Relaxed structures: VIr3

The crystal structure of VIr3 was changed from P63/mmc to Pm-3m or Pmmn. The composition was held, and the atoms and the lattice relaxed within each structure's symmetry.

VIr3 (P63/mmc), relaxed in vdW-DF3-opt2 (Quantum ESPRESSO):
{"group": "P6_3/mmc", "cell": {"a": 5.427, "c": 4.329}, "sites": [["Ir", "6h", 0.1676, 0.3351, 0.75], ["V", "2c", "1/3", "2/3", 0.25]]}

VIr3 (P63/mmc), relaxed in LDA (VASP):
{"group": "P6_3/mmc", "cell": {"a": 5.387, "c": 4.296}, "sites": [["Ir", "6h", 0.1677, 0.3354, 0.75], ["V", "2c", "1/3", "2/3", 0.25]]}

VIr3 (Pm-3m), relaxed in vdW-DF3-opt2 (Quantum ESPRESSO):
{"group": "Pm-3m", "cell": {"a": 3.812}, "sites": [["Ir", "3c", 0, 0.5, 0.5], ["V", "1a", 0, 0, 0]]}

VIr3 (Pmmn), relaxed in r2SCAN (our DFT code):
{"group": "Pmmn", "origin": 2, "cell": {"a": 4.317, "b": 5.431, "c": 4.71}, "sites": [["Ir", "2b", 0.25, 0.75, 0.165], ["Ir", "4e", 0.25, 0.0009, 0.6712], ["V", "2a", 0.25, 0.25, 0.167]]}

VIr3 (Pmmn), relaxed in PBEsol (our DFT code):
{"group": "Pmmn", "origin": 2, "cell": {"a": 4.3, "b": 5.408, "c": 4.691}, "sites": [["Ir", "2b", 0.25, 0.75, 0.1648], ["Ir", "4e", 0.25, 0.0008, 0.6708], ["V", "2a", 0.25, 0.25, 0.1667]]}

VIr3 (Pmmn), relaxed in vdW-DF3-opt2 (Quantum ESPRESSO):
{"group": "Pmmn", "origin": 2, "cell": {"a": 4.319, "b": 5.433, "c": 4.714}, "sites": [["Ir", "2b", 0.25, 0.75, 0.1645], ["Ir", "4e", 0.25, 0.0009, 0.671], ["V", "2a", 0.25, 0.25, 0.1669]]}

VIr3 (Pmmn), relaxed in LDA (VASP):
{"group": "Pmmn", "origin": 2, "cell": {"a": 4.286, "b": 5.392, "c": 4.678}, "sites": [["Ir", "2b", 0.25, 0.75, 0.1642], ["Ir", "4e", 0.25, 0.0007, 0.671], ["V", "2a", 0.25, 0.25, 0.1667]]}
